Relaxed structures: BaNb4O6

In BaNb4O6, one Nb atom in 16 (5-fold site) was replaced by Ag, Sn or Pb. All runs used one cell of 44 atoms, in which the atoms and the lattice relaxed.

BaNb4O6 (P4/mmm), relaxed in r2SCAN+SOC:
{"group": "P4/mmm", "cell": {"a": 4.193, "c": 8.212}, "sites": [["Ba", "1a", 0, 0, 0], ["Nb", "2e", 0, 0.5, 0.5], ["Nb", "2h", 0.5, 0.5, 0.2537], ["O", "1b", 0, 0, 0.5], ["O", "1c", 0.5, 0.5, 0], ["O", "4i", 0, 0.5, 0.2428]]}

Ag substituting for Nb (5-fold site) in BaNb4O6 (P4/mmm), 1 in 16, relaxed in r2SCAN:
{"group": "I4mm", "cell": {"a": 8.442, "c": 16.427}, "sites": [["Ag", "2a", 0, 0, 0.3943], ["Ba", "8c", 0.2418, 0.2418, 0.254], ["Nb", "2a", 0, 0, 0.1231], ["Nb", "2a", 0, 0, 0.6236], ["Nb", "2a", 0, 0, 0.8736], ["Nb", "4b", 0, 0.5, 0.1224], ["Nb", "4b", 0, 0.5, 0.3753], ["Nb", "8d", 0, 0.2517, 0.9993], ["Nb", "8d", 0, 0.256, 0.5003], ["O", "2a", 0, 0, 0.2409], ["O", "2a", 0, 0, 0.7498], ["O", "4b", 0, 0.5, 0.2494], ["O", "8c", 0.2494, 0.2494, 0.4978], ["O", "8d", 0, 0.2468, 0.871], ["O", "8d", 0, 0.2489, 0.6283], ["O", "8d", 0, 0.2502, 0.1276], ["O", "8d", 0, 0.269, 0.3718]]}

Ag substituting for Nb (5-fold site) in BaNb4O6 (P4/mmm), 1 in 16, relaxed in PBEsol:
{"group": "I4mm", "cell": {"a": 8.39, "c": 16.308}, "sites": [["Ag", "2a", 0, 0, 0.3949], ["Ba", "8c", 0.2411, 0.2411, 0.2539], ["Nb", "2a", 0, 0, 0.1239], ["Nb", "2a", 0, 0, 0.6241], ["Nb", "2a", 0, 0, 0.8734], ["Nb", "4b", 0, 0.5, 0.1233], ["Nb", "4b", 0, 0.5, 0.3755], ["Nb", "8d", 0, 0.2515, 0.9995], ["Nb", "8d", 0, 0.2557, 0.4996], ["O", "2a", 0, 0, 0.2423], ["O", "2a", 0, 0, 0.7497], ["O", "4b", 0, 0.5, 0.2495], ["O", "8c", 0.2496, 0.2496, 0.4977], ["O", "8d", 0, 0.2471, 0.8709], ["O", "8d", 0, 0.2493, 0.6282], ["O", "8d", 0, 0.2502, 0.1281], ["O", "8d", 0, 0.2676, 0.3709]]}

Ag substituting for Nb (5-fold site) in BaNb4O6 (P4/mmm), 1 in 16, relaxed in r2SCAN+SOC:
{"group": "I4mm", "cell": {"a": 8.442, "c": 16.431}, "sites": [["Ag", "2a", 0, 0, 0.3945], ["Ba", "8c", 0.2416, 0.2416, 0.254], ["Nb", "2a", 0, 0, 0.1231], ["Nb", "2a", 0, 0, 0.6234], ["Nb", "2a", 0, 0, 0.8733], ["Nb", "4b", 0, 0.5, 0.1225], ["Nb", "4b", 0, 0.5, 0.3753], ["Nb", "8d", 0, 0.2517, 0.9994], ["Nb", "8d", 0, 0.2562, 0.5003], ["O", "2a", 0, 0, 0.241], ["O", "2a", 0, 0, 0.7497], ["O", "4b", 0, 0.5, 0.2494], ["O", "8c", 0.2494, 0.2494, 0.4978], ["O", "8d", 0, 0.2466, 0.871], ["O", "8d", 0, 0.249, 0.6283], ["O", "8d", 0, 0.2502, 0.1276], ["O", "8d", 0, 0.269, 0.3719]]}

Ag substituting for Nb (5-fold site) in BaNb4O6 (P4/mmm), 1 in 16, relaxed in HSE06:
{"group": "I4mm", "cell": {"a": 8.401, "c": 16.41}, "sites": [["Ag", "2a", 0, 0, 0.3939], ["Ba", "8c", 0.2423, 0.2423, 0.2543], ["Nb", "2a", 0, 0, 0.1225], ["Nb", "2a", 0, 0, 0.6233], ["Nb", "2a", 0, 0, 0.8741], ["Nb", "4b", 0, 0.5, 0.1216], ["Nb", "4b", 0, 0.5, 0.3744], ["Nb", "8d", 0, 0.251, 0.9988], ["Nb", "8d", 0, 0.2552, 0.5016], ["O", "2a", 0, 0, 0.2395], ["O", "2a", 0, 0, 0.75], ["O", "4b", 0, 0.5, 0.2494], ["O", "8c", 0.2492, 0.2492, 0.4979], ["O", "8d", 0, 0.2469, 0.871], ["O", "8d", 0, 0.249, 0.6282], ["O", "8d", 0, 0.25, 0.1268], ["O", "8d", 0, 0.2708, 0.3728]]}

Sn substituting for Nb (5-fold site) in BaNb4O6 (P4/mmm), 1 in 16, relaxed in r2SCAN:
{"group": "I4mm", "cell": {"a": 8.414, "c": 16.396}, "sites": [["Ba", "8c", 0.2486, 0.2486, 0.75], ["Nb", "2a", 0, 0, 0.1219], ["Nb", "2a", 0, 0, 0.624], ["Nb", "2a", 0, 0, 0.8786], ["Nb", "4b", 0, 0.5, 0.123], ["Nb", "4b", 0, 0.5, 0.3769], ["Nb", "8d", 0, 0.2521, 0.0004], ["Nb", "8d", 0, 0.2528, 0.5006], ["O", "2a", 0, 0, 0.2534], ["O", "2a", 0, 0, 0.7499], ["O", "4b", 0, 0.5, 0.2499], ["O", "8c", 0.2497, 0.2497, 0.4991], ["O", "8d", 0, 0.2492, 0.872], ["O", "8d", 0, 0.2493, 0.6292], ["O", "8d", 0, 0.2497, 0.1288], ["O", "8d", 0, 0.2597, 0.369], ["Sn", "2a", 0, 0, 0.3758]]}

Sn substituting for Nb (5-fold site) in BaNb4O6 (P4/mmm), 1 in 16, relaxed in PBEsol:
{"group": "I4mm", "cell": {"a": 8.37, "c": 16.267}, "sites": [["Ba", "8c", 0.2489, 0.2489, 0.7496], ["Nb", "2a", 0, 0, 0.1232], ["Nb", "2a", 0, 0, 0.6246], ["Nb", "2a", 0, 0, 0.878], ["Nb", "4b", 0, 0.5, 0.1237], ["Nb", "4b", 0, 0.5, 0.3766], ["Nb", "8d", 0, 0.2517, 0.0005], ["Nb", "8d", 0, 0.2526, 0.5003], ["O", "2a", 0, 0, 0.253], ["O", "2a", 0, 0, 0.75], ["O", "4b", 0, 0.5, 0.25], ["O", "8c", 0.2498, 0.2498, 0.4992], ["O", "8d", 0, 0.2492, 0.8718], ["O", "8d", 0, 0.2495, 0.6293], ["O", "8d", 0, 0.2496, 0.1293], ["O", "8d", 0, 0.2604, 0.3683], ["Sn", "2a", 0, 0, 0.3772]]}

Sn substituting for Nb (5-fold site) in BaNb4O6 (P4/mmm), 1 in 16, relaxed in r2SCAN+SOC:
{"group": "I4mm", "cell": {"a": 8.415, "c": 16.393}, "sites": [["Ba", "8c", 0.2487, 0.2487, 0.75], ["Nb", "2a", 0, 0, 0.1219], ["Nb", "2a", 0, 0, 0.624], ["Nb", "2a", 0, 0, 0.8786], ["Nb", "4b", 0, 0.5, 0.123], ["Nb", "4b", 0, 0.5, 0.3769], ["Nb", "8d", 0, 0.2522, 0.0004], ["Nb", "8d", 0, 0.2527, 0.5006], ["O", "2a", 0, 0, 0.2534], ["O", "2a", 0, 0, 0.7499], ["O", "4b", 0, 0.5, 0.2499], ["O", "8c", 0.2497, 0.2497, 0.4991], ["O", "8d", 0, 0.2493, 0.8721], ["O", "8d", 0, 0.2493, 0.6292], ["O", "8d", 0, 0.2498, 0.1288], ["O", "8d", 0, 0.2597, 0.3689], ["Sn", "2a", 0, 0, 0.3758]]}

Sn substituting for Nb (5-fold site) in BaNb4O6 (P4/mmm), 1 in 16, relaxed in HSE06:
{"group": "I4mm", "cell": {"a": 8.371, "c": 16.356}, "sites": [["Ba", "8c", 0.2483, 0.2483, 0.7506], ["Nb", "2a", 0, 0, 0.1212], ["Nb", "2a", 0, 0, 0.6236], ["Nb", "2a", 0, 0, 0.8791], ["Nb", "4b", 0, 0.5, 0.1226], ["Nb", "4b", 0, 0.5, 0.3772], ["Nb", "8d", 0, 0.2528, 0.0004], ["Nb", "8d", 0, 0.2529, 0.5007], ["O", "2a", 0, 0, 0.2534], ["O", "2a", 0, 0, 0.7495], ["O", "4b", 0, 0.5, 0.2499], ["O", "8c", 0.2498, 0.2498, 0.4991], ["O", "8d", 0, 0.249, 0.6288], ["O", "8d", 0, 0.2492, 0.8724], ["O", "8d", 0, 0.2501, 0.1283], ["O", "8d", 0, 0.26, 0.3693], ["Sn", "2a", 0, 0, 0.3755]]}

Pb substituting for Nb (5-fold site) in BaNb4O6 (P4/mmm), 1 in 16, relaxed in r2SCAN:
{"group": "I4mm", "cell": {"a": 8.468, "c": 16.4}, "sites": [["Ba", "8c", 0.249, 0.249, 0.7502], ["Nb", "2a", 0, 0, 0.1214], ["Nb", "2a", 0, 0, 0.6234], ["Nb", "2a", 0, 0, 0.8778], ["Nb", "4b", 0, 0.5, 0.123], ["Nb", "4b", 0, 0.5, 0.3767], ["Nb", "8d", 0, 0.2518, 0.0003], ["Nb", "8d", 0, 0.2564, 0.5018], ["O", "2a", 0, 0, 0.2479], ["O", "2a", 0, 0, 0.7499], ["O", "4b", 0, 0.5, 0.2497], ["O", "8c", 0.2496, 0.2496, 0.499], ["O", "8d", 0, 0.2479, 0.8722], ["O", "8d", 0, 0.2492, 0.6294], ["O", "8d", 0, 0.2495, 0.1284], ["O", "8d", 0, 0.269, 0.3693], ["Pb", "2a", 0, 0, 0.3785]]}

Pb substituting for Nb (5-fold site) in BaNb4O6 (P4/mmm), 1 in 16, relaxed in PBEsol:
{"group": "I4mm", "cell": {"a": 8.417, "c": 16.279}, "sites": [["Ba", "8c", 0.2493, 0.2493, 0.7498], ["Nb", "2a", 0, 0, 0.1227], ["Nb", "2a", 0, 0, 0.624], ["Nb", "2a", 0, 0, 0.8772], ["Nb", "4b", 0, 0.5, 0.1237], ["Nb", "4b", 0, 0.5, 0.3766], ["Nb", "8d", 0, 0.2512, 0.0003], ["Nb", "8d", 0, 0.2559, 0.5014], ["O", "2a", 0, 0, 0.248], ["O", "2a", 0, 0, 0.75], ["O", "4b", 0, 0.5, 0.2498], ["O", "8c", 0.2498, 0.2498, 0.4992], ["O", "8d", 0, 0.2481, 0.8719], ["O", "8d", 0, 0.2494, 0.6295], ["O", "8d", 0, 0.2495, 0.1289], ["O", "8d", 0, 0.2685, 0.3685], ["Pb", "2a", 0, 0, 0.3802]]}

Pb substituting for Nb (5-fold site) in BaNb4O6 (P4/mmm), 1 in 16, relaxed in r2SCAN+SOC:
{"group": "I4mm", "cell": {"a": 8.468, "c": 16.388}, "sites": [["Ba", "8c", 0.2491, 0.2491, 0.7503], ["Nb", "2a", 0, 0, 0.1215], ["Nb", "2a", 0, 0, 0.6234], ["Nb", "2a", 0, 0, 0.8778], ["Nb", "4b", 0, 0.5, 0.123], ["Nb", "4b", 0, 0.5, 0.3767], ["Nb", "8d", 0, 0.2516, 0.0004], ["Nb", "8d", 0, 0.2562, 0.5016], ["O", "2a", 0, 0, 0.2486], ["O", "2a", 0, 0, 0.7499], ["O", "4b", 0, 0.5, 0.2496], ["O", "8c", 0.2496, 0.2496, 0.499], ["O", "8d", 0, 0.2479, 0.8721], ["O", "8d", 0, 0.2491, 0.6293], ["O", "8d", 0, 0.2496, 0.1285], ["O", "8d", 0, 0.269, 0.369], ["Pb", "2a", 0, 0, 0.3791]]}

Pb substituting for Nb (5-fold site) in BaNb4O6 (P4/mmm), 1 in 16, relaxed in HSE06:
{"group": "I4mm", "cell": {"a": 8.422, "c": 16.339}, "sites": [["Ba", "8c", 0.2485, 0.2485, 0.7508], ["Nb", "2a", 0, 0, 0.1207], ["Nb", "2a", 0, 0, 0.623], ["Nb", "2a", 0, 0, 0.8786], ["Nb", "4b", 0, 0.5, 0.1226], ["Nb", "4b", 0, 0.5, 0.377], ["Nb", "8d", 0, 0.2522, 0.0005], ["Nb", "8d", 0, 0.2558, 0.5014], ["O", "2a", 0, 0, 0.2497], ["O", "2a", 0, 0, 0.7495], ["O", "4b", 0, 0.5, 0.2496], ["O", "8c", 0.2497, 0.2497, 0.499], ["O", "8d", 0, 0.248, 0.8725], ["O", "8d", 0, 0.2488, 0.6289], ["O", "8d", 0, 0.25, 0.1282], ["O", "8d", 0, 0.2687, 0.3691], ["Pb", "2a", 0, 0, 0.3785]]}
